Relaxed structures: Mo2InGaO8

In Mo2InGaO8, every Mo atom was replaced by Cr or W. Each began in the structure of Mo2InGaO8, and the atoms and the lattice relaxed within its symmetry.

Mo2InGaO8 (Imm2), spin-polarized, relaxed in r2SCAN+rVV10:
{"group": "Imm2", "cell": {"a": 6.541, "b": 6.601, "c": 6.233}, "sites": [["Ga", "2b", 0, 0.5, 0.0028], ["In", "2a", 0, 0, 0.7479], ["Mo", "2a", 0, 0, 0.2404], ["Mo", "2b", 0, 0.5, 0.4929], ["O", "4c", 0.1879, 0.5, 0.2476], ["O", "4c", 0.1929, 0.5, 0.7506], ["O", "4d", 0, 0.2003, 0.0271], ["O", "4d", 0, 0.2034, 0.4722]]}

Mo2InGaO8 (Imm2), spin-polarized, relaxed in HISS:
{"group": "Imm2", "cell": {"a": 6.539, "b": 6.594, "c": 6.162}, "sites": [["Ga", "2b", 0, 0.5, 0.9992], ["In", "2a", 0, 0, 0.7459], ["Mo", "2a", 0, 0, 0.2336], ["Mo", "2b", 0, 0.5, 0.4894], ["O", "4c", 0.1876, 0.5, 0.2493], ["O", "4c", 0.1921, 0.5, 0.7469], ["O", "4d", 0, 0.203, 0.0305], ["O", "4d", 0, 0.2089, 0.4787]]}

Cr2InGaO8 (Imm2), spin-polarized, relaxed in PBEsol:
{"group": "Imm2", "cell": {"a": 6.386, "b": 6.455, "c": 5.996}, "sites": [["Cr", "2a", 0, 0, 0.7581], ["Cr", "2b", 0, 0.5, 0.009], ["Ga", "2b", 0, 0.5, 0.5028], ["In", "2a", 0, 0, 0.2514], ["O", "4c", 0.1988, 0, 0.9624], ["O", "4c", 0.2018, 0, 0.5351], ["O", "4d", 0, 0.3085, 0.7653], ["O", "4d", 0, 0.3159, 0.237]]}

Cr2InGaO8 (Imm2), spin-polarized, relaxed in r2SCAN+rVV10:
{"group": "Imm2", "cell": {"a": 6.374, "b": 6.439, "c": 6.002}, "sites": [["Cr", "2a", 0, 0, 0.7596], ["Cr", "2b", 0, 0.5, 0.009], ["Ga", "2b", 0, 0.5, 0.5028], ["In", "2a", 0, 0, 0.2518], ["O", "4c", 0.1994, 0, 0.9638], ["O", "4c", 0.2036, 0, 0.5326], ["O", "4d", 0, 0.3076, 0.7624], ["O", "4d", 0, 0.3156, 0.2402]]}

Cr2InGaO8 (Imm2), spin-polarized, relaxed in HSE06:
{"group": "Imm2", "cell": {"a": 6.415, "b": 6.45, "c": 5.963}, "sites": [["Cr", "2a", 0, 0, 0.7675], ["Cr", "2b", 0, 0.5, 0.0118], ["Ga", "2b", 0, 0.5, 0.5053], ["In", "2a", 0, 0, 0.256], ["O", "4c", 0.1993, 0, 0.9581], ["O", "4c", 0.2044, 0, 0.5299], ["O", "4d", 0, 0.309, 0.7655], ["O", "4d", 0, 0.3174, 0.2368]]}

Cr2InGaO8 (Imm2), spin-polarized, relaxed in HISS:
{"group": "Imm2", "cell": {"a": 6.372, "b": 6.398, "c": 5.936}, "sites": [["Cr", "2a", 0, 0, 0.7697], ["Cr", "2b", 0, 0.5, 0.0165], ["Ga", "2b", 0, 0.5, 0.5093], ["In", "2a", 0, 0, 0.2569], ["O", "4c", 0.1988, 0, 0.9569], ["O", "4c", 0.2066, 0, 0.5267], ["O", "4d", 0, 0.3066, 0.7636], ["O", "4d", 0, 0.3181, 0.2371]]}

W2InGaO8 (Imm2), relaxed in PBEsol:
{"group": "Imm2", "cell": {"a": 6.586, "b": 6.597, "c": 6.261}, "sites": [["Ga", "2b", 0, 0.5, 0.0042], ["In", "2a", 0, 0, 0.75], ["O", "4c", 0.1869, 0.5, 0.2568], ["O", "4c", 0.1935, 0.5, 0.7418], ["O", "4d", 0, 0.2022, 0.4726], ["O", "4d", 0, 0.2022, 0.0236], ["W", "2a", 0, 0, 0.2415], ["W", "2b", 0, 0.5, 0.4937]]}

W2InGaO8 (Imm2), relaxed in r2SCAN+rVV10:
{"group": "Imm2", "cell": {"a": 6.572, "b": 6.574, "c": 6.243}, "sites": [["Ga", "2b", 0, 0.5, 0.0038], ["In", "2a", 0, 0, 0.75], ["O", "4c", 0.1874, 0.5, 0.2552], ["O", "4c", 0.1928, 0.5, 0.7438], ["O", "4d", 0, 0.2018, 0.4734], ["O", "4d", 0, 0.2032, 0.023], ["W", "2a", 0, 0, 0.2412], ["W", "2b", 0, 0.5, 0.4931]]}

W2InGaO8 (Imm2), relaxed in HSE06:
{"group": "Imm2", "cell": {"a": 6.571, "b": 6.597, "c": 6.23}, "sites": [["Ga", "2b", 0, 0.5, 0.4951], ["In", "2a", 0, 0, 0.2476], ["O", "4c", 0.2007, 0, 0.5279], ["O", "4c", 0.2037, 0, 0.9759], ["O", "4d", 0, 0.3073, 0.7604], ["O", "4d", 0, 0.3126, 0.2436], ["W", "2a", 0, 0, 0.756], ["W", "2b", 0, 0.5, 0.0066]]}

W2InGaO8 (Imm2), relaxed in HISS:
{"group": "Imm2", "cell": {"a": 6.545, "b": 6.559, "c": 6.2}, "sites": [["Ga", "2b", 0, 0.5, 0.4949], ["In", "2a", 0, 0, 0.2469], ["O", "4c", 0.199, 0, 0.5297], ["O", "4c", 0.2031, 0, 0.9753], ["O", "4d", 0, 0.3081, 0.7579], ["O", "4d", 0, 0.312, 0.2464], ["W", "2a", 0, 0, 0.7539], ["W", "2b", 0, 0.5, 0.0069]]}

Cr2InGaO8 (Imm2), held on the lattice of Mo2InGaO8, spin-polarized, relaxed in r2SCAN:
{"group": "Imm2", "cell": {"a": 6.56, "b": 6.622, "c": 6.24}, "sites": [["Cr", "2a", 0, 0, 0.2402], ["Cr", "2b", 0, 0.5, 0.4888], ["Ga", "2b", 0, 0.5, 0.0005], ["In", "2a", 0, 0, 0.7478], ["O", "4c", 0.1816, 0.5, 0.2616], ["O", "4c", 0.1888, 0.5, 0.7361], ["O", "4d", 0, 0.1948, 0.0365], ["O", "4d", 0, 0.1986, 0.4666]]}

Cr2InGaO8 (Imm2), held on the lattice of Mo2InGaO8, spin-polarized, relaxed in PBEsol:
{"group": "Imm2", "cell": {"a": 6.579, "b": 6.606, "c": 6.22}, "sites": [["Cr", "2a", 0, 0, 0.2395], ["Cr", "2b", 0, 0.5, 0.4901], ["Ga", "2b", 0, 0.5, 0.0005], ["In", "2a", 0, 0, 0.7465], ["O", "4c", 0.1821, 0.5, 0.2642], ["O", "4c", 0.1866, 0.5, 0.7332], ["O", "4d", 0, 0.1933, 0.0417], ["O", "4d", 0, 0.197, 0.4621]]}

Cr2InGaO8 (Imm2), held on the lattice of Mo2InGaO8, spin-polarized, relaxed in r2SCAN+rVV10:
{"group": "Imm2", "cell": {"a": 6.541, "b": 6.601, "c": 6.233}, "sites": [["Cr", "2a", 0, 0, 0.2397], ["Cr", "2b", 0, 0.5, 0.4891], ["Ga", "2b", 0, 0.5, 0.0003], ["In", "2a", 0, 0, 0.7476], ["O", "4c", 0.1821, 0.5, 0.2612], ["O", "4c", 0.1892, 0.5, 0.7366], ["O", "4d", 0, 0.1951, 0.037], ["O", "4d", 0, 0.1992, 0.4664]]}

Cr2InGaO8 (Imm2), held on the lattice of Mo2InGaO8, spin-polarized, relaxed in HSE06:
{"group": "Imm2", "cell": {"a": 6.569, "b": 6.635, "c": 6.191}, "sites": [["Cr", "2a", 0, 0, 0.2441], ["Cr", "2b", 0, 0.5, 0.4854], ["Ga", "2b", 0, 0.5, 0.9876], ["In", "2a", 0, 0, 0.7498], ["O", "4c", 0.1771, 0.5, 0.266], ["O", "4c", 0.1891, 0.5, 0.7357], ["O", "4d", 0, 0.1937, 0.0345], ["O", "4d", 0, 0.1948, 0.4699]]}
